Relaxed structures: SbSI

In SbSI, one Sb atom in 8 was replaced by Mg, Si or Sn. All runs used one cell of 24 atoms, in which the atoms and the lattice relaxed.

Mg substituting for Sb in SbSI (Pnma), 1 in 8, relaxed in r2SCAN+D3(BJ) (VASP):
24
Lattice="0 0 -7.9941 8.6885 -0.1565 0 0.1908 -10.3775 3.997" pbc="T T T"
I 4.457 -1.862 -6.916
S 5.811 -4.915 -5.013
Sb 3.515 -4.057 -4.952
I 8.675 -7.167 -4.915
Sb 7.719 -1.466 -4.912
S 1.361 -0.433 -4.916
S 7.522 -10.098 -2.919
Sb 1.155 -9.055 -2.919
Sb 5.527 -6.529 -2.919
S 3.133 -5.779 -2.919
I 0.227 -3.384 -2.919
I 4.528 -1.834 -2.919
I 8.675 -7.167 -0.923
Sb 3.515 -4.057 -0.885
Sb 7.719 -1.466 -0.926
S 1.361 -0.433 -0.922
I 4.471 -8.582 -0.846
S 5.811 -4.915 -0.824
S 7.544 -10.088 1.078
Sb 1.188 -9.09 1.078
Mg 5.152 -6.52 1.078
S 2.865 -5.596 1.078
I 0.15 -3.329 1.078
I 4.471 -8.582 3.002

Mg substituting for Sb in SbSI (Pnma), 1 in 8, relaxed in rev-vdW-DF2 (VASP):
24
Lattice="0 0 -8.0099 8.5674 -0.1408 0 0.1702 -10.3319 4.005" pbc="T T T"
I 4.408 -1.815 -6.93
S 5.745 -4.844 -5.017
Sb 3.386 -4.028 -4.954
I 8.535 -7.109 -4.928
Sb 7.544 -1.438 -4.922
S 1.372 -0.478 -4.928
S 7.374 -10.002 -2.925
Sb 1.196 -9.034 -2.925
Sb 5.493 -6.474 -2.925
S 3.046 -5.777 -2.925
I 0.221 -3.398 -2.925
I 4.465 -1.786 -2.925
I 8.535 -7.109 -0.921
Sb 3.386 -4.028 -0.895
Sb 7.544 -1.438 -0.928
S 1.372 -0.478 -0.922
I 4.389 -8.557 -0.845
S 5.745 -4.844 -0.832
S 7.401 -9.993 1.08
Sb 1.229 -9.066 1.08
Mg 5.13 -6.46 1.08
S 2.799 -5.618 1.08
I 0.146 -3.34 1.08
I 4.389 -8.557 3.006

Mg substituting for Sb in SbSI (Pnma), 1 in 8, relaxed in LDA (CP2K):
24
Lattice="0 0 -7.9253 8.3892 -0.1444 0 0.1753 -10.0701 3.9626" pbc="T T T"
I 4.299 -1.736 -6.856
S 5.646 -4.688 -4.954
I 8.377 -6.896 -4.88
Sb 3.286 -3.921 -4.897
Sb 7.352 -1.414 -4.871
S 1.355 -0.486 -4.877
S 7.214 -9.733 -2.894
Sb 1.211 -8.8 -2.894
Sb 5.422 -6.306 -2.894
S 2.98 -5.655 -2.894
I 0.211 -3.344 -2.894
I 4.341 -1.702 -2.894
I 4.316 -8.394 -0.855
I 8.377 -6.896 -0.907
Sb 3.286 -3.921 -0.89
Sb 7.352 -1.414 -0.916
S 1.355 -0.486 -0.91
S 5.646 -4.688 -0.833
S 7.24 -9.726 1.069
Sb 1.243 -8.831 1.069
Mg 5.081 -6.337 1.069
S 2.739 -5.509 1.069
I 0.129 -3.295 1.069
I 4.316 -8.394 2.993

Si substituting for Sb in SbSI (Pnma), 1 in 8, spin-polarized, relaxed in r2SCAN+D3(BJ) (VASP):
24
Lattice="0 0 -8.1173 8.6597 -0.061 0 0.0738 -10.2877 4.0587" pbc="T T T"
I 4.352 -1.757 -7.022
S 5.671 -4.789 -5.234
I 8.607 -7.027 -4.985
Sb 3.354 -3.885 -5.004
Sb 7.714 -1.355 -4.994
S 1.374 -0.45 -4.978
S 7.44 -9.915 -2.964
Sb 1.11 -8.992 -2.964
Sb 5.295 -6.704 -2.964
S 3.063 -5.628 -2.964
I 0.104 -3.41 -2.964
I 4.546 -1.913 -2.964
I 4.366 -8.505 -0.911
I 8.607 -7.027 -0.943
Sb 3.354 -3.885 -0.924
Sb 7.714 -1.355 -0.933
S 1.374 -0.45 -0.95
S 5.671 -4.789 -0.693
S 7.412 -9.925 1.095
Sb 1.064 -8.989 1.095
Si 5.099 -5.938 1.095
S 2.964 -5.634 1.095
I 0.179 -3.361 1.095
I 4.366 -8.505 3.101

Si substituting for Sb in SbSI (Pnma), 1 in 8, spin-polarized, relaxed in rev-vdW-DF2 (VASP):
24
Lattice="0 0 -8.0939 8.5401 -0.0805 0 0.0964 -10.2308 4.0469" pbc="T T T"
I 4.332 -1.734 -7.002
S 5.613 -4.773 -5.223
I 8.487 -6.976 -4.968
Sb 3.244 -3.885 -4.994
Sb 7.559 -1.357 -4.981
S 1.398 -0.474 -4.963
S 7.341 -9.836 -2.955
Sb 1.187 -8.924 -2.955
Sb 5.341 -6.56 -2.955
S 2.998 -5.642 -2.955
I 0.108 -3.43 -2.955
I 4.49 -1.894 -2.955
I 4.344 -8.458 -0.881
I 8.487 -6.976 -0.942
Sb 3.244 -3.885 -0.917
Sb 7.559 -1.357 -0.929
S 1.398 -0.474 -0.948
S 5.613 -4.773 -0.688
S 7.308 -9.85 1.092
Sb 1.138 -8.938 1.092
Si 5.036 -6.053 1.092
S 2.877 -5.66 1.092
I 0.192 -3.372 1.092
I 4.344 -8.458 3.065

Sn substituting for Sb in SbSI (Pnma), 1 in 8, relaxed in r2SCAN+D3(BJ) (VASP):
24
Lattice="0 0 -8.117 8.6586 -0.0749 0 0.0912 -10.3112 4.0585" pbc="T T T"
I 4.437 -1.846 -7.022
I 8.583 -7.026 -4.991
S 5.711 -4.745 -5.009
Sb 3.354 -3.936 -5.002
Sb 7.684 -1.362 -4.989
S 1.357 -0.425 -4.986
S 7.414 -9.949 -2.964
Sb 1.068 -8.995 -2.964
Sb 5.428 -6.414 -2.964
S 3.057 -5.679 -2.964
I 0.148 -3.366 -2.964
I 4.495 -1.835 -2.964
I 4.374 -8.578 -0.953
I 8.583 -7.026 -0.936
S 5.711 -4.745 -0.919
Sb 3.354 -3.936 -0.925
Sb 7.684 -1.362 -0.939
S 1.357 -0.425 -0.941
S 7.426 -9.943 1.095
Sb 1.089 -9.02 1.095
Sn 5.26 -6.509 1.095
S 2.914 -5.603 1.095
I 0.134 -3.332 1.095
I 4.374 -8.578 3.143

Sn substituting for Sb in SbSI (Pnma), 1 in 8, relaxed in rev-vdW-DF2 (VASP):
24
Lattice="0 0 -8.1272 8.5339 -0.0508 0 0.0613 -10.295 4.0636" pbc="T T T"
I 4.381 -1.81 -7.031
I 8.453 -6.982 -4.996
S 5.649 -4.676 -4.994
Sb 3.235 -3.921 -5.008
Sb 7.504 -1.328 -4.994
S 1.367 -0.475 -4.991
S 7.25 -9.878 -2.967
Sb 1.097 -9.013 -2.967
Sb 5.384 -6.385 -2.967
S 2.962 -5.678 -2.967
I 0.131 -3.389 -2.967
I 4.424 -1.791 -2.967
I 4.251 -8.559 -0.959
I 8.453 -6.982 -0.939
S 5.649 -4.676 -0.941
Sb 3.235 -3.921 -0.927
Sb 7.504 -1.328 -0.941
S 1.367 -0.475 -0.943
S 7.262 -9.87 1.096
Sb 1.114 -9.026 1.096
Sn 5.263 -6.465 1.096
S 2.845 -5.613 1.096
I 0.114 -3.35 1.096
I 4.251 -8.559 3.152

Sn substituting for Sb in SbSI (Pnma), 1 in 8, relaxed in LDA (CP2K):
24
Lattice="0 0 -8.0466 8.3596 -0.0774 0 0.0937 -10.0069 4.0233" pbc="T T T"
I 4.259 -1.729 -6.961
I 8.31 -6.77 -4.95
S 5.556 -4.538 -4.953
Sb 3.146 -3.832 -4.958
Sb 7.324 -1.324 -4.947
S 1.356 -0.474 -4.945
S 7.125 -9.604 -2.938
Sb 1.141 -8.743 -2.938
Sb 5.324 -6.238 -2.938
S 2.907 -5.569 -2.938
I 0.121 -3.331 -2.938
I 4.301 -1.72 -2.938
I 4.235 -8.374 -0.935
I 8.31 -6.77 -0.926
S 5.556 -4.538 -0.923
Sb 3.146 -3.832 -0.918
Sb 7.324 -1.324 -0.929
S 1.356 -0.474 -0.931
S 7.134 -9.603 1.085
Sb 1.151 -8.757 1.085
Sn 5.206 -6.274 1.085
S 2.803 -5.518 1.085
I 0.109 -3.301 1.085
I 4.235 -8.374 3.106
